Relaxed structures: Zn3P2

In Zn3P2, one Zn atom in 24 (site 3 of 3) was replaced by V, Mo or Ru. All runs used one cell of 40 atoms, in which the atoms and the lattice relaxed.

V substituting for Zn (site 3 of 3) in Zn3P2 (P42/nmc), 1 in 24, spin-polarized, relaxed in r2SCAN:
40
Lattice="8.0254 0 0 0 8.0271 0.0138 0 0.0194 11.3481" pbc="T T T"
P 2.02 2.055 0.019
P 6.005 2.055 0.019
Zn 1.729 0.026 1.247
Zn 6.297 0.026 1.247
Zn 1.72 4.048 1.287
Zn 6.306 4.048 1.287
Zn 4.013 2.054 1.664
Zn 4.013 6.033 1.655
P 4.013 0.026 2.786
P 0 0.02 2.854
P 0 4.026 2.879
P 4.013 4.045 2.853
Zn 0 6.034 4.021
Zn 0 2.02 4.058
Zn 2.28 0.036 4.377
Zn 5.745 0.036 4.377
Zn 2.269 4.007 4.429
Zn 5.756 4.007 4.429
P 1.986 2.014 5.686
P 6.04 2.014 5.686
P 1.979 6.072 5.689
P 6.046 6.072 5.689
Zn 4.013 5.284 6.598
Zn 0 2.241 7.001
Zn 0 5.725 6.977
V 4.013 2.123 7.08
Zn 1.999 7.983 7.329
Zn 6.027 7.983 7.329
P 0 0.015 8.51
P 4.013 0.112 8.497
P 0 4.015 8.558
P 4.013 4.081 8.582
Zn 1.986 4.071 9.731
Zn 6.039 4.071 9.731
Zn 4.013 6.278 9.959
Zn 0 1.737 10.126
Zn 4.013 1.872 10.064
Zn 0 6.375 10.183
P 2.049 6.056 11.351
P 5.976 6.056 11.351

V substituting for Zn (site 3 of 3) in Zn3P2 (P42/nmc), 1 in 24, spin-polarized, relaxed in PBEsol:
40
Lattice="7.9753 0 0 0 7.9945 0.0186 0 0.0263 11.1628" pbc="T T T"
P 2.021 1.99 0.008
P 5.954 1.99 0.008
Zn 1.76 7.977 1.249
Zn 6.216 7.977 1.249
Zn 1.745 3.969 1.314
Zn 6.23 3.969 1.314
Zn 3.988 2.193 1.609
Zn 3.988 6.149 1.568
P 3.988 0.17 2.714
P 3.988 4.187 2.792
P 0 7.878 2.818
P 0 3.845 2.899
Zn 0 5.894 3.996
Zn 0 1.842 4.082
Zn 2.241 0.083 4.284
Zn 5.734 0.083 4.284
Zn 2.238 4.064 4.349
Zn 5.738 4.064 4.349
P 2.039 2.075 5.621
P 5.937 2.075 5.621
P 1.98 6.098 5.587
P 5.995 6.098 5.587
Zn 3.988 5.651 6.75
Zn 0 2.293 6.876
Zn 0 5.83 6.868
V 3.988 1.954 6.975
Zn 1.961 8.002 7.186
Zn 6.014 8.002 7.186
P 3.988 3.906 8.32
P 0 0.096 8.379
P 0 4.076 8.41
P 3.988 7.956 8.354
Zn 2.008 3.998 9.561
Zn 5.967 3.998 9.561
Zn 3.988 6.118 9.842
Zn 0 1.848 9.943
Zn 3.988 1.775 9.863
Zn 0 6.309 9.937
P 1.999 5.962 11.166
P 5.976 5.962 11.166

Mo substituting for Zn (site 3 of 3) in Zn3P2 (P42/nmc), 1 in 24, relaxed in r2SCAN:
40
Lattice="7.9925 0 0 0 8.0568 -0.0043 0 -0.0057 11.3086" pbc="T T T"
P 1.969 5.975 0.052
P 6.023 5.975 0.052
Zn 1.727 0.043 1.183
Zn 6.265 0.043 1.183
Zn 1.741 3.965 1.326
Zn 6.252 3.965 1.326
Zn 3.996 2.127 1.582
Zn 3.996 6.126 1.723
P 3.996 0.132 2.762
P 3.996 4.104 2.818
P 0 7.967 2.79
P 0 3.885 2.926
Zn 0 5.969 3.966
Zn 0 1.862 4.069
Zn 2.238 0.102 4.334
Zn 5.754 0.102 4.334
Zn 2.302 4.065 4.452
Zn 5.691 4.065 4.452
P 1.984 6.145 5.587
P 6.008 6.145 5.587
P 2.049 2.085 5.723
P 5.943 2.085 5.723
Zn 0 5.739 6.829
Zn 3.996 5.76 6.882
Zn 0 2.301 6.996
Mo 3.996 1.864 7.099
Zn 1.97 7.908 7.31
Zn 6.022 7.908 7.31
P 3.996 3.895 8.322
P 3.996 7.801 8.444
P 0 0.084 8.484
P 0 4.123 8.513
Zn 2.059 4.143 9.608
Zn 5.934 4.143 9.608
Zn 3.996 1.727 9.891
Zn 0 6.36 10.042
Zn 0 1.836 10.055
Zn 3.996 6.389 10.266
P 2.047 2.028 11.242
P 5.945 2.028 11.242

Mo substituting for Zn (site 3 of 3) in Zn3P2 (P42/nmc), 1 in 24, relaxed in PBEsol:
40
Lattice="7.9402 0 0 0 8.0004 0.0211 0 0.0299 11.1957" pbc="T T T"
P 1.949 5.913 0.072
P 5.992 5.913 0.072
Zn 1.751 0.016 1.215
Zn 6.19 0.016 1.215
Zn 1.738 3.919 1.34
Zn 6.202 3.919 1.34
Zn 3.97 2.225 1.544
Zn 3.97 6.188 1.65
P 3.97 0.235 2.713
P 3.97 4.19 2.791
P 0 7.837 2.806
P 0 3.778 2.942
Zn 0 5.86 3.994
Zn 0 1.767 4.107
Zn 2.224 0.132 4.287
Zn 5.716 0.132 4.287
Zn 2.233 4.07 4.361
Zn 5.707 4.07 4.361
P 1.991 6.126 5.55
P 5.95 6.126 5.55
P 2.057 2.118 5.68
P 5.884 2.118 5.68
Zn 3.97 5.742 6.839
Zn 0 5.826 6.806
Zn 0 2.319 6.93
Mo 3.97 1.857 7.043
Zn 1.95 7.919 7.227
Zn 5.99 7.919 7.227
P 3.97 3.865 8.257
P 0 0.131 8.402
P 0 4.149 8.43
P 3.97 7.784 8.393
Zn 2.037 4.091 9.558
Zn 5.904 4.091 9.558
Zn 3.97 1.73 9.822
Zn 0 1.93 9.921
Zn 0 6.341 9.959
Zn 3.97 6.207 10.092
P 2.021 2.018 11.148
P 5.919 2.018 11.148

Ru substituting for Zn (site 3 of 3) in Zn3P2 (P42/nmc), 1 in 24, relaxed in r2SCAN:
40
Lattice="7.9779 0 0 0 8.0537 -0.0277 0 -0.0387 11.229" pbc="T T T"
P 1.962 5.928 0.01
P 6.016 5.928 0.01
Zn 1.754 0.013 1.196
Zn 6.224 0.013 1.196
Zn 1.72 3.956 1.319
Zn 6.258 3.956 1.319
Zn 3.989 2.184 1.586
Zn 3.989 6.153 1.626
P 3.989 0.161 2.712
P 3.989 4.17 2.794
P 0 7.95 2.769
P 0 3.87 2.941
Zn 0 5.966 3.952
Zn 0 1.845 4.069
Zn 2.293 0.15 4.354
Zn 5.685 0.15 4.354
Zn 2.279 4.071 4.403
Zn 5.699 4.071 4.403
P 1.99 6.166 5.531
P 5.987 6.166 5.531
P 2.175 2.132 5.712
P 5.803 2.132 5.712
Zn 0 2.287 6.828
Zn 3.989 5.699 6.791
Zn 0 5.777 6.788
Ru 3.989 1.69 7.125
Zn 1.963 7.932 7.239
Zn 6.015 7.932 7.239
P 3.989 3.781 8.137
P 0 0.073 8.433
P 0 4.077 8.401
P 3.989 7.799 8.425
Zn 2.075 4.02 9.466
Zn 5.903 4.02 9.466
Zn 3.989 1.72 9.856
Zn 0 6.296 9.918
Zn 0 1.829 9.978
Zn 3.989 6.217 10.091
P 2.03 1.984 11.186
P 5.948 1.984 11.186

Ru substituting for Zn (site 3 of 3) in Zn3P2 (P42/nmc), 1 in 24, relaxed in PBEsol:
40
Lattice="7.9231 0 0 0 8.0121 -0.0067 0 -0.0096 11.0915" pbc="T T T"
P 1.936 5.864 0.037
P 5.987 5.864 0.037
Zn 1.764 8.002 1.204
Zn 6.16 8.002 1.204
Zn 1.714 3.902 1.337
Zn 6.209 3.902 1.337
Zn 3.962 2.282 1.524
Zn 3.962 6.22 1.565
P 3.962 0.266 2.652
P 3.962 4.253 2.758
P 0 7.815 2.77
P 0 3.738 2.96
Zn 0 5.847 3.957
Zn 0 1.721 4.114
Zn 2.273 0.19 4.293
Zn 5.65 0.19 4.293
Zn 2.222 4.082 4.322
Zn 5.701 4.082 4.322
P 1.999 6.167 5.464
P 5.924 6.167 5.464
P 2.176 2.171 5.655
P 5.748 2.171 5.655
Zn 3.962 5.698 6.741
Zn 0 5.871 6.73
Zn 0 2.3 6.759
Ru 3.962 1.676 7.036
Zn 1.95 7.928 7.156
Zn 5.973 7.928 7.156
P 3.962 3.754 8.033
P 0 0.132 8.335
P 0 4.12 8.293
P 3.962 7.749 8.357
Zn 2.063 4.004 9.378
Zn 5.86 4.004 9.378
Zn 3.962 1.727 9.735
Zn 0 1.954 9.812
Zn 0 6.302 9.815
Zn 3.962 6.084 9.939
P 2.005 1.968 11.056
P 5.918 1.968 11.056
